Relaxed structures from a DFT study of Cr on Zr's site in ZrO2 (P42/nmc)

They can include metastable forms and reference structures, such as a clean host or a free molecule. Learned potentials proposed many of the starting structures, and made any amorphous part.

A periodic cell (CrO40Zr19, charge +2), relaxed in r2SCAN:
60
Lattice="3.6008 7.2017 -5.2272 3.6008 7.2017 5.2272 7.2017 -3.6008 -5.2272" pbc="T T T"
O 9.999 2.854 -8.06
O 10.024 6.065 -8.015
O 8.059 4.426 -7.633
Zr 6.307 4.454 -6.6
Zr 9.876 4.484 -6.428
O 6.276 6.22 -5.573
O 9.877 2.616 -5.433
O 6.331 2.782 -5.434
O 9.825 6.369 -5.424
O 13.431 9.946 -5.44
O 8.002 0.905 -5.031
O 8.205 4.492 -5.03
O 11.859 8.006 -5.012
O 7.966 8.14 -4.839
Zr 8.154 -0.875 -3.969
Zr 4.491 6.16 -4.005
Zr 8.055 6.272 -3.97
Zr 8.115 10.042 -4.005
Zr 4.528 2.649 -3.878
Zr 8.104 2.698 -3.923
Zr 11.705 9.9 -3.923
Zr 11.564 6.31 -3.841
O 2.663 2.562 -3.004
O 6.271 5.981 -2.998
O 6.335 10.221 -3.001
O 9.898 2.596 -2.816
O 6.308 2.801 -2.816
O 9.785 6.531 -2.787
O 9.81 9.746 -2.833
O 8.021 0.926 -2.413
O 4.435 4.422 -2.423
O 8.186 4.473 -2.413
O 11.75 8.175 -2.406
O 8.173 11.78 -2.421
O 4.582 0.869 -2.269
O 4.892 8.123 -2.19
O 7.723 8.08 -2.186
Zr 2.699 4.546 -1.373
Zr 6.319 4.472 -1.414
Zr 6.288 11.728 -1.415
Zr 2.702 0.898 -1.309
Cr 6.306 8.101 -1.307
Zr 6.351 0.902 -1.246
Zr 9.858 4.495 -1.247
Zr 9.929 8.116 -1.202
O 6.285 6.688 -0.426
O 6.328 9.518 -0.429
O 2.733 2.778 -0.348
O 6.378 2.653 -0.213
O 9.983 6.23 -0.196
O 4.738 4.618 0.17
O 7.949 4.594 0.214
O 7.87 11.583 0.171
O 1.038 0.86 0.386
O 4.18 8.132 0.381
O 8.43 8.068 0.386
Zr 4.476 6.349 1.35
Zr 8.243 6.288 1.386
O 6.343 6.434 2.224
O 4.424 8.128 2.956

A periodic cell (CrO40Zr19, atomic moments summing to 1.8 μB), relaxed in r2SCAN:
60
Lattice="3.6008 7.2017 -5.2272 3.6008 7.2017 5.2272 7.2017 -3.6008 -5.2272" pbc="T T T"
O 9.945 2.81 -8.1
O 8.087 4.453 -7.591
Zr 6.34 4.491 -6.569
Zr 9.965 4.489 -6.501
O 9.891 2.636 -5.484
O 6.321 2.763 -5.485
O 6.293 6.264 -5.542
O 9.883 6.351 -5.494
O 13.46 9.918 -5.478
O 8.016 0.899 -4.982
O 4.343 4.456 -4.975
O 8.195 4.5 -4.98
O 11.814 8.061 -4.969
O 8.04 8.119 -4.903
Zr 8.116 -0.888 -3.941
Zr 4.514 2.693 -3.905
Zr 8.1 2.698 -3.92
Zr 4.508 6.243 -3.935
Zr 8.089 6.284 -3.939
Zr 11.643 6.296 -3.908
Zr 11.704 9.9 -3.92
Zr 8.096 9.957 -3.937
O 6.301 6.03 -2.983
O 6.305 10.171 -2.984
O 6.353 -1.066 -2.869
O 2.679 2.631 -2.942
O 9.906 2.606 -2.865
O 6.3 2.79 -2.863
O 9.854 6.462 -2.871
O 9.861 9.788 -2.873
O 8.037 0.923 -2.356
O 8.172 4.478 -2.357
O 11.721 8.148 -2.366
O 4.543 0.886 -2.305
O 4.445 4.469 -2.348
O 8.161 11.732 -2.349
O 4.739 8.093 -2.244
O 7.865 8.108 -2.238
Zr 2.703 0.9 -1.313
Zr 6.312 0.933 -1.271
Zr 2.665 4.509 -1.343
Zr 6.311 4.55 -1.347
Zr 9.896 4.466 -1.271
Cr 6.299 8.1 -1.289
Zr 9.84 8.112 -1.275
Zr 6.296 11.651 -1.347
O 6.318 6.519 -0.376
O 6.304 9.681 -0.378
O 2.716 2.735 -0.313
O 6.353 2.682 -0.25
O 9.93 6.249 -0.269
O 0.965 0.878 0.32
O 4.663 4.544 0.252
O 7.995 4.538 0.259
O 4.271 8.102 0.348
O 8.351 8.099 0.359
Zr 4.491 6.308 1.32
Zr 8.162 6.303 1.319
O 6.325 6.367 2.286
O 4.462 8.113 2.917

A periodic cell (CrO40Zr19, charge -2, atomic moments summing to 3.5 μB), relaxed in r2SCAN:
60
Lattice="3.6008 7.2017 -5.2272 3.6008 7.2017 5.2272 7.2017 -3.6008 -5.2272" pbc="T T T"
O 9.893 2.648 -8.146
O 8.119 4.502 -7.576
Zr 6.322 4.501 -6.551
Zr 9.922 4.535 -6.503
O 6.363 2.721 -5.545
O 9.849 2.677 -5.544
O 6.312 6.285 -5.494
O 9.83 6.366 -5.531
O 13.513 9.87 -5.52
O 11.688 8.099 -4.961
O 8.088 0.883 -4.937
O 4.507 4.474 -4.945
O 8.12 4.513 -4.938
O 8.054 8.129 -4.937
Zr 8.079 -0.923 -3.914
Zr 4.48 2.661 -3.932
Zr 8.102 2.698 -3.935
Zr 4.508 6.278 -3.907
Zr 8.129 6.317 -3.915
Zr 11.745 6.29 -3.933
Zr 8.099 9.921 -3.906
Zr 11.704 9.901 -3.93
O 6.292 -0.867 -2.901
O 6.301 2.647 -2.923
O 9.907 2.751 -2.924
O 6.308 6.233 -2.902
O 9.917 6.265 -2.9
O 6.298 9.951 -2.892
O 9.914 9.952 -2.918
O 2.703 2.708 -2.847
O 4.472 0.907 -2.318
O 8.124 0.906 -2.324
O 4.506 4.499 -2.316
O 8.088 4.493 -2.325
O 4.446 8.093 -2.347
O 8.162 8.106 -2.345
O 11.69 8.099 -2.347
O 8.098 11.698 -2.316
Cr 6.304 8.106 -1.692
Zr 2.704 0.901 -1.255
Zr 6.308 0.954 -1.347
Zr 9.902 4.445 -1.348
Zr 2.684 4.498 -1.323
Zr 6.296 4.621 -1.255
Zr 9.887 8.065 -1.274
Zr 6.312 11.582 -1.25
O 2.697 2.716 -0.26
O 6.295 2.73 -0.293
O 9.978 6.233 -0.302
O 6.314 6.364 -0.216
O 6.296 9.848 -0.2
O 0.95 0.869 0.288
O 4.503 4.526 0.283
O 8.113 4.501 0.265
O 4.241 8.118 0.361
O 8.367 8.086 0.362
Zr 4.524 6.34 1.292
Zr 8.066 6.31 1.292
O 6.302 6.287 2.372
O 4.536 8.092 2.909

A periodic cell (CrO40Zr19, charge -4, atomic moments summing to 1.9 μB), relaxed in r2SCAN:
60
Lattice="3.6008 7.2017 -5.2272 3.6008 7.2017 5.2272 7.2017 -3.6008 -5.2272" pbc="T T T"
O 9.931 2.644 -8.17
O 8.176 4.457 -7.549
Zr 10.033 4.498 -6.662
Zr 6.41 4.498 -6.462
O 6.34 2.623 -5.557
O 9.636 2.758 -5.614
O 9.69 6.29 -5.647
O 6.281 6.395 -5.468
O 13.412 9.816 -5.543
O 8.102 8.178 -5.119
O 8.167 0.843 -4.887
O 4.596 4.504 -4.948
O 7.893 4.525 -4.852
O 11.433 8.081 -4.897
Zr 8.144 6.421 -3.998
Zr 8.177 -0.992 -3.936
Zr 4.454 2.687 -3.947
Zr 8.144 2.695 -3.926
Zr 11.827 6.242 -3.891
Zr 4.627 6.307 -3.851
Zr 8.111 9.917 -3.925
Zr 11.734 9.872 -3.932
O 6.35 -0.858 -2.961
O 9.984 2.711 -2.952
O 6.328 10.133 -2.957
O 6.247 2.684 -2.936
O 6.41 6.075 -2.939
O 9.884 6.135 -2.947
O 9.926 9.999 -2.918
O 2.768 2.86 -2.739
O 8.201 8.122 -2.613
O 4.523 0.895 -2.467
O 4.557 8.074 -2.462
O 8.114 1.021 -2.285
O 8.122 4.263 -2.257
O 4.501 4.585 -2.298
O 11.662 8.092 -2.322
O 8.193 11.74 -2.32
Zr 2.773 0.9 -1.399
Zr 6.314 4.535 -1.368
Zr 9.8 8.084 -1.421
Zr 6.387 11.699 -1.41
Zr 6.328 0.944 -1.314
Zr 9.916 4.454 -1.321
Zr 2.663 4.51 -1.232
O 9.866 6.31 -0.361
O 2.634 2.623 -0.26
O 6.244 2.772 -0.295
O 6.339 6.189 -0.182
Cr 6.166 8.116 -0.21
O 6.25 10.059 -0.199
O 8.133 8.117 0.139
O 0.773 0.852 0.231
O 4.227 8.082 0.222
O 4.329 4.539 0.279
O 8.196 4.488 0.312
Zr 8.112 6.322 1.276
Zr 4.696 6.338 1.35
O 6.432 6.171 2.504
O 4.564 8.089 2.879

A periodic cell (CrO40Zr19, charge -4, atomic moments summing to 3.5 μB), relaxed in r2SCAN:
60
Lattice="3.6008 7.2017 -5.2272 3.6008 7.2017 5.2272 7.2017 -3.6008 -5.2272" pbc="T T T"
O 9.949 2.822 -8.162
O 8.08 4.415 -7.535
Zr 10.022 4.526 -6.663
Zr 6.349 4.468 -6.426
O 9.567 6.353 -5.762
O 6.283 2.578 -5.509
O 9.748 2.783 -5.534
O 6.299 6.368 -5.476
O 13.391 9.81 -5.503
O 8.077 8.242 -5.125
O 8.176 0.89 -4.887
O 7.921 4.502 -4.862
O 11.298 4.646 -4.937
O 11.563 8.047 -4.925
O 4.555 4.462 -4.79
Zr 4.46 2.48 -4.054
Zr 8.165 6.44 -4.069
Zr 8.107 -0.984 -3.982
Zr 8.136 2.706 -3.9
Zr 11.744 9.902 -3.896
Zr 8.049 9.957 -3.853
Zr 4.656 6.264 -3.791
Zr 11.946 6.26 -3.826
O 6.297 -1.067 -3.067
O 9.932 6.368 -3.058
O 6.223 2.738 -2.885
O 9.987 2.651 -2.886
O 6.476 6.097 -2.915
O 9.916 9.866 -2.911
O 6.247 10.095 -2.922
O 2.891 2.924 -2.713
O 8.09 8.12 -2.577
O 4.59 0.808 -2.496
O 8.052 0.961 -2.313
O 8.188 4.332 -2.285
O 4.714 8.074 -2.307
O 11.767 8.149 -2.331
O 4.525 4.804 -2.11
O 8.124 11.505 -2.147
Zr 9.849 8.052 -1.491
Zr 2.777 0.904 -1.446
Zr 6.311 1.026 -1.282
Zr 9.934 4.408 -1.253
Zr 6.381 4.566 -1.338
Zr 6.291 11.631 -1.323
Zr 2.714 4.511 -1.167
Cr 6.452 8.065 -1.193
O 10.076 6.288 -0.461
O 2.615 2.638 -0.253
O 6.308 2.796 -0.251
O 6.209 6.235 -0.151
O 6.284 9.932 -0.169
O 8.15 7.959 0.003
O 0.811 0.796 0.292
O 8.159 4.538 0.284
O 4.314 4.558 0.439
Zr 7.918 6.326 1.329
Zr 4.579 6.524 1.262
O 6.24 6.094 2.501
O 4.505 8.171 2.896

A periodic cell (CrO40Zr19, charge -3, atomic moments summing to 4.3 μB), relaxed in r2SCAN:
60
Lattice="3.6008 7.2017 -5.2272 3.6008 7.2017 5.2272 7.2017 -3.6008 -5.2272" pbc="T T T"
O 9.884 2.549 -8.165
O 8.156 4.477 -7.583
Zr 6.351 4.492 -6.531
Zr 9.956 4.563 -6.519
O 6.392 2.689 -5.558
O 9.855 2.718 -5.56
O 6.342 6.309 -5.526
O 9.822 6.367 -5.53
O 13.514 9.866 -5.522
O 8.074 8.153 -4.963
O 8.146 0.878 -4.917
O 4.584 4.479 -4.946
O 8.086 4.516 -4.94
O 11.619 8.118 -4.944
Zr 8.119 -0.945 -3.911
Zr 4.455 2.69 -3.889
Zr 8.108 2.709 -3.936
Zr 4.495 6.294 -3.919
Zr 11.723 6.319 -3.914
Zr 8.1 6.35 -3.924
Zr 8.081 9.939 -3.915
Zr 11.685 9.924 -3.934
O 6.283 6.112 -2.962
O 6.313 -0.831 -2.895
O 6.302 2.63 -2.934
O 9.922 2.747 -2.94
O 9.908 6.187 -2.9
O 6.315 9.939 -2.856
O 9.897 9.959 -2.916
O 2.672 2.683 -2.811
O 8.15 8.029 -2.405
O 4.426 8.055 -2.432
O 4.484 0.921 -2.325
O 8.143 0.912 -2.302
O 4.478 4.423 -2.3
O 8.086 4.446 -2.313
O 11.648 8.066 -2.336
O 8.116 11.72 -2.309
Zr 9.899 4.452 -1.362
Cr 6.296 8.154 -1.438
Zr 2.714 0.916 -1.276
Zr 6.327 0.975 -1.335
Zr 2.646 4.515 -1.298
Zr 6.279 4.627 -1.287
Zr 9.832 8.061 -1.3
Zr 6.337 11.614 -1.263
O 6.298 2.762 -0.292
O 9.967 6.251 -0.296
O 2.682 2.703 -0.237
O 6.286 6.37 -0.245
O 6.296 9.94 -0.127
O 0.937 0.868 0.25
O 4.454 4.537 0.288
O 8.14 4.522 0.27
O 4.307 8.145 0.329
O 8.299 8.107 0.343
Zr 8.113 6.327 1.292
Zr 4.55 6.358 1.291
O 6.341 6.269 2.343
O 4.542 8.05 2.896

A periodic cell (CrO40Zr19, charge -1, atomic moments summing to 2.7 μB), relaxed in r2SCAN:
60
Lattice="3.6008 7.2017 -5.2272 3.6008 7.2017 5.2272 7.2017 -3.6008 -5.2272" pbc="T T T"
O 9.937 2.761 -8.108
O 8.121 4.479 -7.552
Zr 10.069 4.497 -6.597
Zr 6.353 4.493 -6.506
O 6.254 2.674 -5.505
O 9.958 2.724 -5.504
O 6.302 6.328 -5.54
O 9.964 6.268 -5.512
O 13.501 9.91 -5.491
O 4.497 4.523 -4.964
O 8.148 0.914 -4.941
O 8.062 4.486 -4.94
O 8.124 8.079 -4.942
O 11.705 8.114 -4.933
Zr 8.158 -0.877 -3.915
Zr 4.48 2.744 -3.939
Zr 8.102 2.699 -3.895
Zr 4.524 6.321 -3.925
Zr 8.048 6.275 -3.913
Zr 11.676 6.32 -3.931
Zr 8.08 9.88 -3.925
Zr 11.704 9.9 -3.9
O 6.284 5.969 -3.004
O 6.321 10.229 -3.004
O 6.351 -0.997 -2.902
O 2.675 2.641 -2.925
O 6.282 2.728 -2.905
O 9.924 2.669 -2.905
O 9.857 6.394 -2.902
O 9.87 9.835 -2.882
O 4.543 0.877 -2.343
O 8.058 0.955 -2.316
O 4.42 4.424 -2.334
O 8.15 4.446 -2.317
O 4.727 8.091 -2.285
O 7.88 8.106 -2.285
O 11.687 8.121 -2.327
O 8.187 11.776 -2.335
Zr 2.703 0.9 -1.377
Zr 6.27 4.498 -1.353
Zr 9.739 8.105 -1.37
Zr 6.336 11.703 -1.353
Zr 6.307 0.908 -1.268
Zr 2.652 4.509 -1.28
Zr 9.901 4.491 -1.266
Cr 6.304 8.1 -0.96
O 2.708 2.673 -0.314
O 6.313 2.69 -0.263
O 6.304 6.253 -0.336
O 9.849 6.334 -0.284
O 6.308 9.946 -0.338
O 0.882 0.921 0.286
O 4.511 4.477 0.264
O 8.107 4.485 0.294
O 4.602 8.1 0.277
O 8.006 8.101 0.276
Zr 4.526 6.255 1.29
Zr 8.131 6.278 1.296
O 6.331 6.356 2.303
O 4.463 8.122 2.886

A periodic cell (CrO40Zr19, charge +1, atomic moments summing to 0.9 μB), relaxed in r2SCAN:
60
Lattice="3.6008 7.2017 -5.2272 3.6008 7.2017 5.2272 7.2017 -3.6008 -5.2272" pbc="T T T"
O 9.979 2.846 -8.078
O 8.073 4.439 -7.614
Zr 6.323 4.474 -6.584
Zr 9.928 4.495 -6.458
O 6.296 6.245 -5.565
O 9.887 2.63 -5.457
O 6.327 2.779 -5.458
O 9.847 6.373 -5.452
O 13.44 9.938 -5.454
O 8.001 0.907 -5.006
O 4.309 4.422 -5.025
O 8.211 4.501 -5.006
O 11.847 8.03 -4.992
O 7.994 8.139 -4.871
Zr 8.14 -0.879 -3.958
Zr 4.498 6.203 -3.979
Zr 8.071 6.287 -3.957
Zr 8.111 10.012 -3.98
Zr 4.519 2.671 -3.892
Zr 8.105 2.705 -3.921
Zr 11.601 6.311 -3.863
Zr 11.705 9.906 -3.921
O 2.671 2.591 -2.972
O 6.283 5.995 -3.009
O 6.326 10.207 -3.005
O 9.83 9.764 -2.851
O 6.393 -1.101 -2.819
O 9.903 2.599 -2.837
O 6.306 2.808 -2.838
O 9.821 6.505 -2.821
O 8.032 0.926 -2.385
O 4.436 4.447 -2.393
O 8.181 4.482 -2.386
O 11.739 8.173 -2.387
O 8.173 11.765 -2.394
O 4.568 0.886 -2.28
O 4.814 8.122 -2.189
O 7.799 8.08 -2.185
Zr 2.685 4.537 -1.356
Zr 6.313 4.525 -1.387
Zr 6.298 11.687 -1.386
Zr 2.704 0.905 -1.31
Zr 6.338 0.925 -1.259
Zr 9.875 4.484 -1.259
Cr 6.306 8.107 -1.305
Zr 9.884 8.114 -1.23
O 6.281 6.61 -0.432
O 6.34 9.603 -0.429
O 2.718 2.768 -0.334
O 6.373 2.672 -0.229
O 9.963 6.237 -0.226
O 4.704 4.589 0.202
O 7.965 4.578 0.236
O 1.014 0.87 0.354
O 4.208 8.13 0.385
O 8.408 8.082 0.39
Zr 4.486 6.34 1.337
Zr 8.212 6.298 1.364
O 6.338 6.416 2.252
O 4.442 8.117 2.944

A periodic cell (CrO40Zr19, atomic moments summing to 1.8 μB), relaxed in r2SCAN:
60
Lattice="3.6008 7.2017 -5.2272 3.6008 7.2017 5.2272 7.2017 -3.6008 -5.2272" pbc="T T T"
O 9.943 2.819 -8.1
O 8.08 4.469 -7.582
Zr 6.326 4.5 -6.566
Zr 9.936 4.509 -6.485
O 9.862 2.637 -5.485
O 6.339 2.774 -5.488
O 6.293 6.26 -5.502
O 9.861 6.373 -5.492
O 13.465 9.907 -5.471
O 8.006 0.9 -4.978
O 4.355 4.451 -4.971
O 8.192 4.517 -4.96
O 11.814 8.057 -4.971
O 8.032 8.134 -4.896
Zr 8.094 -0.89 -3.935
Zr 4.522 2.674 -3.914
Zr 8.102 2.7 -3.926
Zr 4.503 6.244 -3.929
Zr 8.105 6.305 -3.922
Zr 11.659 6.289 -3.909
Zr 11.712 9.899 -3.916
Zr 8.107 9.97 -3.928
O 6.3 10.154 -2.991
O 6.333 -1.036 -2.862
O 9.893 2.643 -2.853
O 2.693 2.664 -2.949
O 6.302 2.803 -2.86
O 6.302 6.213 -2.893
O 9.873 6.474 -2.869
O 9.876 9.813 -2.877
O 8.041 0.924 -2.355
O 4.476 4.523 -2.354
O 8.149 4.527 -2.351
O 11.735 8.168 -2.367
O 4.528 0.901 -2.296
O 8.144 11.73 -2.344
O 4.686 8.145 -2.24
O 7.921 8.155 -2.239
Cr 6.304 8.033 -1.409
Zr 2.703 0.899 -1.284
Zr 6.31 0.944 -1.28
Zr 2.684 4.518 -1.348
Zr 9.892 4.451 -1.271
Zr 6.315 4.566 -1.326
Zr 9.879 8.11 -1.262
Zr 6.286 11.595 -1.325
O 6.303 9.631 -0.409
O 2.717 2.748 -0.321
O 6.348 2.695 -0.252
O 9.953 6.235 -0.272
O 6.323 6.553 -0.349
O 0.972 0.878 0.329
O 7.998 4.546 0.264
O 4.662 4.567 0.256
O 4.194 8.103 0.387
O 8.421 8.093 0.388
Zr 4.474 6.324 1.344
Zr 8.147 6.308 1.333
O 6.314 6.365 2.312
O 4.475 8.124 2.934

A periodic cell (CrO40Zr19, atomic moments summing to 1.8 μB), relaxed in r2SCAN:
60
Lattice="3.6008 7.2017 -5.2272 3.6008 7.2017 5.2272 7.2017 -3.6008 -5.2272" pbc="T T T"
O 9.966 2.833 -8.134
O 8.108 4.483 -7.618
Zr 6.347 4.498 -6.61
Zr 9.957 4.519 -6.51
O 9.897 2.637 -5.519
O 6.358 2.775 -5.529
O 6.32 6.248 -5.527
O 9.874 6.384 -5.52
O 13.495 9.913 -5.505
O 8.033 0.903 -5.011
O 4.371 4.449 -5.005
O 8.219 4.515 -4.991
O 11.846 8.054 -5.004
O 8.041 8.137 -4.93
Zr 8.119 -0.891 -3.964
Zr 4.536 2.654 -3.968
Zr 8.119 2.696 -3.963
Zr 4.516 6.242 -3.973
Zr 8.13 6.307 -3.956
Zr 11.742 9.898 -3.955
Zr 8.133 9.972 -3.964
Zr 11.694 6.289 -3.94
O 2.719 2.672 -2.978
O 6.329 10.151 -3.021
O 6.353 -1.011 -2.888
O 9.903 2.682 -2.89
O 6.322 2.806 -2.9
O 6.317 6.304 -2.902
O 9.901 6.471 -2.9
O 9.906 9.832 -2.918
O 8.072 0.927 -2.388
O 4.509 4.548 -2.394
O 8.151 4.561 -2.387
O 11.764 8.177 -2.4
O 8.158 11.742 -2.377
O 4.548 0.911 -2.334
O 4.691 8.19 -2.264
O 7.968 8.172 -2.279
Cr 6.332 7.987 -1.499
Zr 2.716 4.52 -1.384
Zr 6.33 4.558 -1.353
Zr 2.726 0.898 -1.306
Zr 6.332 0.938 -1.329
Zr 9.906 4.449 -1.321
Zr 9.913 8.101 -1.296
Zr 6.313 11.558 -1.343
O 2.745 2.756 -0.355
O 6.34 6.557 -0.391
O 6.349 9.612 -0.442
O 6.372 2.692 -0.294
O 9.99 6.226 -0.306
O 8.015 4.548 0.226
O 4.687 4.572 0.222
O 1.022 0.878 0.303
O 4.204 8.111 0.364
O 8.466 8.079 0.354
Zr 4.484 6.335 1.315
Zr 8.171 6.305 1.305
O 6.336 6.37 2.277
O 4.502 8.127 2.91

A periodic cell (CrO40Zr19, charge -2, atomic moments summing to 3.5 μB), relaxed in r2SCAN:
60
Lattice="3.6008 7.2017 -5.2272 3.6008 7.2017 5.2272 7.2017 -3.6008 -5.2272" pbc="T T T"
O 9.88 2.621 -8.126
O 8.115 4.479 -7.563
Zr 9.989 4.507 -6.606
Zr 6.339 4.505 -6.48
O 6.38 2.693 -5.525
O 9.933 2.722 -5.535
O 6.353 6.334 -5.512
O 9.973 6.274 -5.537
O 13.562 9.86 -5.514
O 8.177 0.888 -4.923
O 4.595 4.498 -4.936
O 8.091 4.51 -4.922
O 8.172 8.09 -4.9
O 11.69 8.097 -4.935
Zr 8.1 -0.948 -3.939
Zr 4.472 2.713 -3.905
Zr 8.09 2.688 -3.915
Zr 4.48 6.328 -3.928
Zr 8.028 6.296 -3.876
Zr 11.668 6.291 -3.939
Zr 8.056 9.886 -3.899
Zr 11.662 9.873 -3.903
O 6.248 6.042 -2.954
O 6.277 10.128 -2.968
O 6.311 -0.874 -2.896
O 2.659 2.654 -2.895
O 6.296 2.707 -2.897
O 9.928 2.702 -2.926
O 9.862 6.325 -2.91
O 9.869 9.84 -2.879
O 4.478 8.077 -2.494
O 4.5 0.923 -2.285
O 8.087 0.978 -2.295
O 4.435 4.4 -2.3
O 8.117 4.459 -2.305
O 7.941 8.079 -2.263
O 11.66 8.065 -2.324
O 8.161 11.733 -2.321
Zr 2.67 0.902 -1.355
Zr 6.303 0.917 -1.286
Zr 9.9 4.448 -1.307
Zr 2.631 4.497 -1.289
Zr 6.26 4.518 -1.33
Zr 9.761 8.083 -1.327
Zr 6.326 11.64 -1.329
Cr 6.233 8.089 -1.039
O 2.73 2.663 -0.291
O 6.333 2.717 -0.26
O 9.954 6.265 -0.309
O 6.389 6.229 -0.235
O 6.38 9.938 -0.244
O 0.926 0.882 0.189
O 4.556 8.087 0.215
O 4.493 4.49 0.288
O 8.21 4.458 0.306
O 8.334 8.093 0.385
Zr 4.528 6.288 1.282
Zr 8.106 6.279 1.29
O 6.322 6.335 2.346
O 4.479 8.101 2.827

A periodic cell (CrO40Zr19, atomic moments summing to 1.8 μB), relaxed in r2SCAN:
60
Lattice="3.6008 7.2017 -5.2272 3.6008 7.2017 5.2272 7.2017 -3.6008 -5.2272" pbc="T T T"
O 9.949 2.812 -8.094
O 8.085 4.445 -7.574
Zr 6.336 4.475 -6.535
Zr 9.973 4.481 -6.518
O 6.301 2.732 -5.475
O 9.955 2.662 -5.478
O 6.305 6.269 -5.546
O 9.933 6.305 -5.476
O 13.475 9.911 -5.472
O 8.082 0.911 -4.971
O 4.378 4.463 -4.978
O 8.191 4.484 -4.971
O 11.811 8.057 -4.956
O 8.071 8.091 -4.91
Zr 8.135 -0.874 -3.948
Zr 4.512 2.694 -3.908
Zr 8.103 2.693 -3.897
Zr 4.504 6.247 -3.944
Zr 8.06 6.27 -3.916
Zr 11.647 6.296 -3.898
Zr 8.083 9.917 -3.932
Zr 11.701 9.882 -3.91
O 6.281 5.946 -3.007
O 6.31 10.225 -3.006
O 6.369 -1.09 -2.868
O 2.681 2.587 -2.945
O 9.913 2.59 -2.872
O 6.3 2.788 -2.862
O 9.844 6.457 -2.869
O 9.85 9.767 -2.864
O 11.715 8.128 -2.357
O 4.567 0.871 -2.309
O 8.029 0.92 -2.342
O 4.42 4.436 -2.338
O 8.178 4.46 -2.338
O 8.185 11.755 -2.345
O 4.771 8.084 -2.248
O 7.805 8.087 -2.223
Zr 6.295 4.509 -1.353
Zr 6.312 11.668 -1.357
Zr 2.701 0.887 -1.35
Zr 2.648 4.506 -1.311
Zr 9.754 8.106 -1.308
Zr 6.317 0.904 -1.246
Zr 9.895 4.476 -1.247
Cr 6.216 8.09 -1.137
O 6.334 6.437 -0.372
O 6.345 9.741 -0.375
O 2.721 2.706 -0.321
O 9.922 6.273 -0.257
O 6.363 2.661 -0.239
O 0.95 0.882 0.312
O 4.652 4.509 0.26
O 8.031 4.515 0.279
O 4.476 8.097 0.275
O 8.266 8.087 0.336
Zr 4.505 6.279 1.312
Zr 8.171 6.289 1.323
O 6.334 6.395 2.279
O 4.44 8.108 2.897
